Relaxed structures: PbZnTe2

In PbZnTe2, every Te atom was replaced by S or Se. Each began in the structure of PbZnTe2, and the atoms and the lattice relaxed within its symmetry.

PbZnS2 (R3m), unstable to distortion according to a learned potential, relaxed in PBEsol (Quantum ESPRESSO):
{"group": "R3m", "cell": {"a": 3.879, "c": 23.434}, "sites": [["Pb", "3a", 0, 0, 0.9978], ["S", "3a", 0, 0, 0.3951], ["S", "3a", 0, 0, 0.858], ["Zn", "3a", 0, 0, 0.4991]]}

PbZnSe2 (R3m), unstable to distortion according to a learned potential, relaxed in PBEsol (Quantum ESPRESSO):
{"group": "R3m", "cell": {"a": 4.057, "c": 24.431}, "sites": [["Pb", "3a", 0, 0, 0.9972], ["Se", "3a", 0, 0, 0.3944], ["Se", "3a", 0, 0, 0.8596], ["Zn", "3a", 0, 0, 0.4987]]}
